Relaxed structures: Ge3N4

In Ge3N4, every Ge atom was replaced by Si, Zr, Sn or Hf. Each began in the structure of Ge3N4, and the atoms and the lattice relaxed within its symmetry.

Hf3N4 (Fd-3m), relaxed in PBEsol:
{"group": "Fd-3m", "origin": 2, "cell": {"a": 9.004}, "sites": [["Hf", "8a", 0.125, 0.125, 0.125], ["Hf", "16d", 0, 0, 0.5], ["N", "32e", 0.0077, 0.0077, 0.7423]]}
